Tetragonal MgCoPtIn from first principles

MgCoPtIn was modelled from MgCo2Sn (P4/mmm) by replacing Sn by In, then making a 1 + 1 superlattice of Co and Pt (001) planes.

Structure relaxed by r2SCAN in the program VASP. Also run on that structure: TM (VASP). Relaxed separately: PBEsol (VASP) and the machine-learned potential MACE-MPA-0.

Computing times, on virtual CPUs of a shared Intel Xeon server
Method | k-points | One run
r2SCAN (VASP) | 9×9×6 | not given
r2SCAN (GPAW) | 9×9×6 | 3.8 min on 8 CPUs
PBEsol (VASP) | 9×9×6 | not given
TM (VASP) | 9×9×6 | not given
LAK (VASP) | 9×9×6 | not given
MACE-MPA-0 | n/a | under 1 s on 1 CPU
PBEsol+DMFT (w2dynamics) | 10×10×6 | not given
One run is the wall time to compute the 8-atom cell from scratch, at fixed geometry with those k-points, plus any analysis of its bands, orbitals and charges, which differs between methods. DMFT's k-points and times are for primitive cells, which can have fewer atoms, and one run covers its bands and all the iterations of its loop.

The properties listed below are for a state with no moment on Co. TM is Tao and Mo's meta-GGA, which comes from an expansion of the density matrix. The density of states is a broadened average over interpolated bands, and can be 20% or more from the value at the Fermi level itself.

Method | Formation energy (eV/atom) | Volume per atom (Å³) | Bulk modulus (GPa) | Density of states within 0.4 eV of E_F (states/eV per atom)
r2SCAN | −0.260 | 15.27 | n/a | 0.49
PBEsol | −0.280 | 15.08 | n/a | 0.72
MACE-MPA-0 | −0.282 | 15.76 | 117 | n/a
TM | n/a | n/a | n/a | 0.55

It has no band gap in r2SCAN, and the states at the Fermi level are mainly Co d. The hybrid HSE06 in the program VASP has no result, as it failed a test of convergence. Dynamical mean-field theory (PBEsol+DMFT in w2dynamics; U = 7.3 eV and J = 0.88 eV on Co d) describes the paramagnet at 600 K. Such results depend on U and J. The paramagnet is a Fermi liquid. It has a mass enhancement of 1.6 and no large unscreened d moment.

At 0 K, MACE-MPA-0 finds no imaginary vibration in a supercell of 64 atoms.

{"space_group": "P4/mmm (No. 123)", "abc_angstrom": [4.262, 4.262, 6.724], "angles": [90, 90, 90], "sites": [["Mg", "2g", 0, 0, 0.265], ["Pt", "2f", 0, 0.5, 0], ["Co", "2e", 0, 0.5, 0.5], ["In", "2h", 0.5, 0.5, 0.2702]]}